Relaxed structures: CaMoO4

In CaMoO4, one Mo atom in 4 was replaced by Na, Co or Pt. All runs used one cell of 24 atoms, in which the atoms and the lattice relaxed.

Na substituting for Mo in CaMoO4 (I41/a), 1 in 4, spin-polarized, relaxed in r2SCAN:
24
Lattice="-2.7078 -2.6349 -5.8206 2.7078 2.6349 -5.8206 5.2188 -5.0745 0" pbc="T T T"
O 1.296 -1.283 -10.128
O 3.917 -4.344 -9.634
Ca -0.049 -2.586 -8.681
O 3.243 -6.39 -7.732
O 1.877 -3.857 -7.732
O 3.722 -1.403 -7.55
O 1.595 1.501 -7.55
O 0.844 -1.271 -6.918
O 4.599 -3.954 -6.636
Ca 2.725 -2.533 -5.787
Ca 7.811 -2.444 -5.787
Mo -0.186 -4.938 -5.7
Mo 0.088 -0.234 -5.7
O 3.899 -6.06 -4.887
O 1.222 -4.186 -4.887
O 4.084 -0.756 -4.731
O 1.233 0.853 -4.731
O 1.313 -1.254 -4.308
O 3.912 -3.268 -3.813
Na -0.049 -2.586 -3.087
Ca 2.56 -5.123 -3.047
Mo 5.268 -2.488 -2.935
O 1.766 -1.266 -1.098
O 3.229 -3.658 -0.815

Na substituting for Mo in CaMoO4 (I41/a), 1 in 4, spin-polarized, relaxed in PBEsol:
24
Lattice="-2.6999 -2.6254 -5.7635 2.6999 2.6254 -5.7635 5.1832 -5.0352 0" pbc="T T T"
O 1.287 -1.339 -10.074
O 3.932 -4.307 -9.552
Ca -0.054 -2.571 -8.606
O 3.196 -6.341 -7.657
O 1.879 -3.838 -7.657
O 3.827 -1.317 -7.382
O 1.464 1.425 -7.382
O 0.854 -1.297 -6.877
O 4.635 -3.889 -6.591
Ca 2.717 -2.488 -5.752
Ca 7.757 -2.439 -5.752
Mo -0.224 -4.878 -5.638
Mo 0.115 -0.265 -5.638
O 3.852 -6.011 -4.885
O 1.223 -4.168 -4.885
O 4.13 -0.822 -4.618
O 1.161 0.93 -4.618
O 1.304 -1.179 -4.31
O 3.843 -3.246 -3.788
Ca 2.537 -5.089 -2.988
Na -0.054 -2.571 -3.016
Mo 5.237 -2.464 -2.954
O 1.738 -1.221 -1.114
O 3.14 -3.664 -0.828

Na substituting for Mo in CaMoO4 (I41/a), 1 in 4, spin-polarized, relaxed in r2SCAN+rVV10:
24
Lattice="-2.707 -2.6192 -5.7782 2.707 2.6192 -5.7782 5.1876 -5.0137 0" pbc="T T T"
O 1.289 -1.284 -10.058
O 3.903 -4.277 -9.565
Ca -0.057 -2.563 -8.617
O 3.22 -6.324 -7.67
O 1.854 -3.816 -7.67
O 3.714 -1.333 -7.473
O 1.586 1.446 -7.473
O 0.845 -1.258 -6.875
O 4.578 -3.879 -6.607
Mo -0.197 -4.901 -5.656
Ca 2.705 -2.5 -5.745
Ca 7.783 -2.402 -5.745
Mo 0.084 -0.225 -5.656
O 3.863 -5.994 -4.853
O 1.211 -4.146 -4.853
O 4.092 -0.772 -4.679
O 1.209 0.884 -4.679
O 1.305 -1.223 -4.28
O 3.878 -3.244 -3.787
Na -0.057 -2.563 -3.1
Ca 2.537 -5.07 -3.006
Mo 5.244 -2.451 -2.93
O 1.749 -1.249 -1.097
O 3.203 -3.642 -0.829

Co substituting for Mo in CaMoO4 (I41/a), 1 in 4, spin-polarized, relaxed in r2SCAN:
24
Lattice="-2.6195 -2.5996 -5.7071 2.6195 2.5996 -5.7071 5.1917 -5.152 0" pbc="T T T"
O 3.854 -4.382 -9.553
O 1.337 -0.784 -9.397
Ca -0.012 -2.588 -8.52
O 3.341 -1.137 -7.661
O 1.874 1.16 -7.661
O 3.35 -6.425 -7.605
O 1.818 -3.903 -7.605
O 4.446 -3.871 -6.714
O 0.747 -1.317 -6.589
Mo -0.012 -5.18 -5.704
Mo 5.18 -5.147 -5.704
Ca -2.598 -2.606 -5.696
Ca 2.574 -2.57 -5.696
O 3.872 -5.905 -4.78
O 1.296 -4.423 -4.78
O 3.941 -0.75 -4.741
O 1.275 0.774 -4.741
O 3.933 -3.346 -3.846
O 1.259 -1.792 -3.69
Ca 2.584 -5.164 -2.905
Co -0.012 -2.588 -2.903
Mo 5.203 -2.564 -2.88
O 3.341 -3.857 -1.007
O 1.849 -1.259 -0.881

Co substituting for Mo in CaMoO4 (I41/a), 1 in 4, spin-polarized, relaxed in PBEsol (doubtful):
24
Lattice="-2.5741 -2.5774 -5.7013 2.5741 2.5774 -5.7013 5.1531 -5.1596 0" pbc="T T T"
O 3.851 -4.397 -9.543
O 1.423 -0.784 -9.441
Ca 0.001 -2.579 -8.5
Co 2.575 -0.001 -8.538
O 3.337 -6.433 -7.593
O 1.819 -3.884 -7.593
O 3.363 -1.146 -7.623
O 1.788 1.143 -7.623
O 4.419 -3.883 -6.706
O 0.753 -1.333 -6.601
Mo -0.001 -5.148 -5.705
Ca -2.562 -2.579 -5.704
Ca 2.565 -2.578 -5.704
Mo 0.003 -0.009 -5.705
O 3.829 -5.896 -4.793
O 1.327 -4.421 -4.793
O 3.876 -0.754 -4.708
O 1.275 0.752 -4.708
O 3.879 -3.342 -3.841
O 1.154 -1.795 -3.74
Ca 2.578 -5.158 -2.904
Mo 5.152 -2.581 -2.866
O 3.311 -3.856 -1.004
O 1.823 -1.247 -0.9

Co substituting for Mo in CaMoO4 (I41/a), 1 in 4, spin-polarized, relaxed in r2SCAN+rVV10:
24
Lattice="-2.6115 -2.5881 -5.6672 2.6115 2.5881 -5.6672 5.168 -5.1211 0" pbc="T T T"
O 3.836 -4.344 -9.496
O 1.33 -0.785 -9.336
Ca -0.014 -2.574 -8.461
O 3.339 -1.128 -7.598
O 1.857 1.155 -7.598
O 3.342 -6.388 -7.545
O 1.798 -3.881 -7.545
O 4.414 -3.843 -6.673
O 0.749 -1.311 -6.548
Mo -0.014 -5.153 -5.663
Mo 5.154 -5.116 -5.663
Ca -2.594 -2.597 -5.66
Ca 2.567 -2.551 -5.66
O 3.851 -5.883 -4.742
O 1.29 -4.386 -4.742
O 3.925 -0.751 -4.699
O 1.27 0.778 -4.699
O 3.916 -3.337 -3.829
O 1.254 -1.776 -3.669
Ca 2.57 -5.135 -2.883
Co -0.014 -2.574 -2.883
Mo 5.182 -2.547 -2.864
O 3.338 -3.838 -1.006
O 1.835 -1.249 -0.881

Pt substituting for Mo in CaMoO4 (I41/a), 1 in 4, spin-polarized, relaxed in r2SCAN:
24
Lattice="-2.4482 -2.608 -5.6275 2.4482 2.608 -5.6275 5.2442 -5.5658 0" pbc="T T T"
O 3.891 -4.692 -9.363
O 1.351 -0.824 -9.318
Mo 2.709 -5.478 -8.322
Pt 2.535 -0.087 -8.05
O 3.46 -1.651 -7.589
O 1.61 1.476 -7.589
O 3.633 -6.737 -7.427
O 1.785 -4.22 -7.427
O 1.059 -1.108 -6.694
O 4.378 -4.198 -6.572
Mo 5.258 -5.495 -5.739
Ca 2.579 -2.786 -5.58
Ca -2.405 -2.605 -5.58
O 4.064 -6.311 -4.766
O 1.354 -4.645 -4.766
O 3.854 -0.988 -4.682
O 1.216 0.813 -4.682
O 3.975 -3.657 -3.736
O 1.271 -1.959 -3.691
Ca 2.709 -5.478 -2.887
Ca 2.535 -0.087 -2.847
O 1.563 -1.675 -1.066
O 3.488 -4.15 -0.945
Mo 2.609 -2.854 -0.112

Pt substituting for Mo in CaMoO4 (I41/a), 1 in 4, spin-polarized, relaxed in PBEsol:
24
Lattice="-2.3717 -2.5855 -5.5611 2.3717 2.5855 -5.5611 5.2366 -5.6647 0" pbc="T T T"
O 3.887 -4.769 -9.233
O 1.354 -0.885 -9.195
Mo 2.742 -5.541 -8.147
Pt 2.495 -0.123 -7.91
O 3.629 -1.565 -7.405
O 1.36 1.318 -7.405
O 3.77 -6.816 -7.341
O 1.714 -4.267 -7.341
O 1.141 -1.166 -6.601
O 4.214 -4.282 -6.516
Mo 5.258 -5.558 -5.787
Ca 2.55 -2.841 -5.511
Ca -2.303 -2.577 -5.511
O 4.14 -6.388 -4.726
O 1.343 -4.694 -4.726
O 3.82 -1.076 -4.667
O 1.17 0.829 -4.667
O 3.967 -3.728 -3.672
O 1.265 -1.948 -3.634
Ca 2.742 -5.541 -2.863
Ca 2.495 -0.123 -2.828
O 3.641 -4.215 -0.955
O 1.477 -1.667 -1.04
Mo 2.597 -2.939 -0.226

Pt substituting for Mo in CaMoO4 (I41/a), 1 in 4, spin-polarized, relaxed in r2SCAN+rVV10:
24
Lattice="-2.4235 -2.5939 -5.5783 2.4235 2.5939 -5.5783 5.2282 -5.5703 0" pbc="T T T"
O 3.879 -4.693 -9.286
O 1.35 -0.837 -9.244
Mo 2.709 -5.475 -8.231
Pt 2.519 -0.096 -7.97
O 3.489 -1.632 -7.496
O 1.549 1.44 -7.496
O 3.662 -6.736 -7.359
O 1.756 -4.213 -7.359
O 1.074 -1.124 -6.634
O 4.319 -4.205 -6.527
Mo 5.237 -5.495 -5.713
Ca 2.564 -2.785 -5.534
Ca -2.374 -2.594 -5.534
O 4.064 -6.311 -4.716
O 1.355 -4.638 -4.716
O 3.838 -1.005 -4.644
O 1.2 0.813 -4.644
O 3.963 -3.663 -3.708
O 1.264 -1.948 -3.665
Ca 2.709 -5.475 -2.865
Ca 2.519 -0.096 -2.82
O 1.54 -1.661 -1.056
O 3.524 -4.151 -0.948
Mo 2.606 -2.861 -0.135
